Relaxed structures: In6GaP5As2

Biaxial strain was applied to In6GaP5As2 in the (001) plane. Positive strain is tensile. The atoms and the rest of the lattice relaxed, so that the only stress is the imposed one.

In6GaP5As2 (I4mm), relaxed in PBEsol (VASP):
{"group": "I4mm", "cell": {"a": 3.856, "c": 38.828}, "sites": [["As", "2a", 0, 0, 0.361], ["As", "2a", 0, 0, 0.5018], ["Ga", "2a", 0, 0, 0.0015], ["In", "2a", 0, 0, 0.1418], ["In", "2a", 0, 0, 0.2819], ["In", "2a", 0, 0, 0.4307], ["In", "2a", 0, 0, 0.5728], ["In", "2a", 0, 0, 0.7131], ["In", "2a", 0, 0, 0.854], ["P", "2a", 0, 0, 0.0654], ["P", "2a", 0, 0, 0.2121], ["P", "2a", 0, 0, 0.6403], ["P", "2a", 0, 0, 0.7852], ["P", "2a", 0, 0, 0.9384]]}

In6GaP5As2 (I4mm), +0.8% biaxial strain in the (001) plane, relaxed in r2SCAN (VASP):
{"group": "I4mm", "cell": {"a": 3.896, "c": 39.093}, "sites": [["As", "2a", 0, 0, 0.3617], ["As", "2a", 0, 0, 0.5021], ["Ga", "2a", 0, 0, 0.002], ["In", "2a", 0, 0, 0.1416], ["In", "2a", 0, 0, 0.2814], ["In", "2a", 0, 0, 0.4312], ["In", "2a", 0, 0, 0.5725], ["In", "2a", 0, 0, 0.7123], ["In", "2a", 0, 0, 0.853], ["P", "2a", 0, 0, 0.0659], ["P", "2a", 0, 0, 0.2119], ["P", "2a", 0, 0, 0.64], ["P", "2a", 0, 0, 0.7848], ["P", "2a", 0, 0, 0.9395]]}

In6GaP5As2 (I4mm), +0.8% biaxial strain in the (001) plane, relaxed in PBEsol (VASP):
{"group": "I4mm", "cell": {"a": 3.891, "c": 38.324}, "sites": [["As", "2a", 0, 0, 0.3593], ["As", "2a", 0, 0, 0.5013], ["Ga", "2a", 0, 0, 0.0008], ["In", "2a", 0, 0, 0.1414], ["In", "2a", 0, 0, 0.2828], ["In", "2a", 0, 0, 0.4302], ["In", "2a", 0, 0, 0.5726], ["In", "2a", 0, 0, 0.7138], ["In", "2a", 0, 0, 0.8568], ["P", "2a", 0, 0, 0.0662], ["P", "2a", 0, 0, 0.2123], ["P", "2a", 0, 0, 0.6411], ["P", "2a", 0, 0, 0.7857], ["P", "2a", 0, 0, 0.9358]]}

In6GaP5As2 (I4mm), +1.6% biaxial strain in the (001) plane, relaxed in r2SCAN (VASP):
{"group": "I4mm", "cell": {"a": 3.927, "c": 38.594}, "sites": [["As", "2a", 0, 0, 0.3601], ["As", "2a", 0, 0, 0.5015], ["Ga", "2a", 0, 0, 0.0012], ["In", "2a", 0, 0, 0.1417], ["In", "2a", 0, 0, 0.2826], ["In", "2a", 0, 0, 0.4306], ["In", "2a", 0, 0, 0.5723], ["In", "2a", 0, 0, 0.7133], ["In", "2a", 0, 0, 0.8556], ["P", "2a", 0, 0, 0.066], ["P", "2a", 0, 0, 0.2124], ["P", "2a", 0, 0, 0.6405], ["P", "2a", 0, 0, 0.7853], ["P", "2a", 0, 0, 0.937]]}

In6GaP5As2 (I4mm), +1.6% biaxial strain in the (001) plane, relaxed in PBEsol (VASP):
{"group": "I4mm", "cell": {"a": 3.921, "c": 38.104}, "sites": [["As", "2a", 0, 0, 0.3587], ["As", "2a", 0, 0, 0.5012], ["Ga", "2a", 0, 0, 0.0007], ["In", "2a", 0, 0, 0.1413], ["In", "2a", 0, 0, 0.2829], ["In", "2a", 0, 0, 0.43], ["In", "2a", 0, 0, 0.5726], ["In", "2a", 0, 0, 0.7139], ["In", "2a", 0, 0, 0.8575], ["P", "2a", 0, 0, 0.0666], ["P", "2a", 0, 0, 0.2124], ["P", "2a", 0, 0, 0.6413], ["P", "2a", 0, 0, 0.7857], ["P", "2a", 0, 0, 0.9351]]}

In6GaP5As2 (I4mm), +2.4% biaxial strain in the (001) plane, relaxed in r2SCAN (VASP):
{"group": "I4mm", "cell": {"a": 3.958, "c": 38.324}, "sites": [["As", "2a", 0, 0, 0.3594], ["As", "2a", 0, 0, 0.5013], ["Ga", "2a", 0, 0, 0.0009], ["In", "2a", 0, 0, 0.1416], ["In", "2a", 0, 0, 0.283], ["In", "2a", 0, 0, 0.4304], ["In", "2a", 0, 0, 0.5723], ["In", "2a", 0, 0, 0.7136], ["In", "2a", 0, 0, 0.8566], ["P", "2a", 0, 0, 0.0662], ["P", "2a", 0, 0, 0.2125], ["P", "2a", 0, 0, 0.6409], ["P", "2a", 0, 0, 0.7853], ["P", "2a", 0, 0, 0.936]]}

In6GaP5As2 (I4mm), +2.4% biaxial strain in the (001) plane, relaxed in PBEsol (VASP):
{"group": "I4mm", "cell": {"a": 3.952, "c": 37.926}, "sites": [["As", "2a", 0, 0, 0.3584], ["As", "2a", 0, 0, 0.5012], ["Ga", "2a", 0, 0, 0.0007], ["In", "2a", 0, 0, 0.1413], ["In", "2a", 0, 0, 0.283], ["In", "2a", 0, 0, 0.43], ["In", "2a", 0, 0, 0.5727], ["In", "2a", 0, 0, 0.7139], ["In", "2a", 0, 0, 0.8577], ["P", "2a", 0, 0, 0.0669], ["P", "2a", 0, 0, 0.2124], ["P", "2a", 0, 0, 0.6415], ["P", "2a", 0, 0, 0.7857], ["P", "2a", 0, 0, 0.9347]]}

In6GaP5As2 (I4mm), +2.4% biaxial strain in the (001) plane, other dimensions held, relaxed in r2SCAN (VASP):
{"group": "I4mm", "cell": {"a": 3.958, "c": 39.694}, "sites": [["As", "2a", 0, 0, 0.3634], ["As", "2a", 0, 0, 0.5024], ["Ga", "2a", 0, 0, 0.0027], ["In", "2a", 0, 0, 0.1423], ["In", "2a", 0, 0, 0.28], ["In", "2a", 0, 0, 0.4321], ["In", "2a", 0, 0, 0.5723], ["In", "2a", 0, 0, 0.7118], ["In", "2a", 0, 0, 0.8517], ["P", "2a", 0, 0, 0.0643], ["P", "2a", 0, 0, 0.2115], ["P", "2a", 0, 0, 0.6389], ["P", "2a", 0, 0, 0.7847], ["P", "2a", 0, 0, 0.942]]}

In6GaP5As2 (I4mm), +2.4% biaxial strain in the (001) plane, other dimensions held, relaxed in PBEsol (VASP):
{"group": "I4mm", "cell": {"a": 3.952, "c": 38.679}, "sites": [["As", "2a", 0, 0, 0.3603], ["As", "2a", 0, 0, 0.5016], ["Ga", "2a", 0, 0, 0.0013], ["In", "2a", 0, 0, 0.1418], ["In", "2a", 0, 0, 0.2823], ["In", "2a", 0, 0, 0.4306], ["In", "2a", 0, 0, 0.5726], ["In", "2a", 0, 0, 0.7134], ["In", "2a", 0, 0, 0.8552], ["P", "2a", 0, 0, 0.0654], ["P", "2a", 0, 0, 0.2121], ["P", "2a", 0, 0, 0.6404], ["P", "2a", 0, 0, 0.7852], ["P", "2a", 0, 0, 0.9378]]}
